Relaxed structures: Ge2SbGaTe5

In Ge2SbGaTe5, one Sb atom in 4 was replaced by Si or Pb. All runs used one cell of 36 atoms, in which the atoms and the lattice relaxed.

Pb substituting for Sb in Ge2SbGaTe5 (P3m1), 1 in 4, relaxed in rev-vdW-DF2 (VASP):
{"group": "P3m1", "cell": {"a": 8.4, "c": 16.792}, "sites": [["Ga", "1a", 0, 0, 0.3222], ["Ga", "3d", 0.5007, 0.0013, 0.321], ["Ge", "1b", "1/3", "2/3", 0.1106], ["Ge", "1c", "2/3", "1/3", 0.9023], ["Ge", "3d", 0.1662, 0.3324, 0.8999], ["Ge", "3d", 0.333, 0.1665, 0.1096], ["Pb", "1a", 0, 0, 0.6775], ["Sb", "3d", 0.0044, 0.5022, 0.6713], ["Te", "1a", 0, 0, 0.0078], ["Te", "1b", "1/3", "2/3", 0.4012], ["Te", "1b", "1/3", "2/3", 0.8004], ["Te", "1c", "2/3", "1/3", 0.2119], ["Te", "1c", "2/3", "1/3", 0.569], ["Te", "3d", 0.0026, 0.5013, 0.0094], ["Te", "3d", 0.1652, 0.3305, 0.2111], ["Te", "3d", 0.1698, 0.3396, 0.5671], ["Te", "3d", 0.3336, 0.1668, 0.4051], ["Te", "3d", 0.34, 0.17, 0.8044]]}
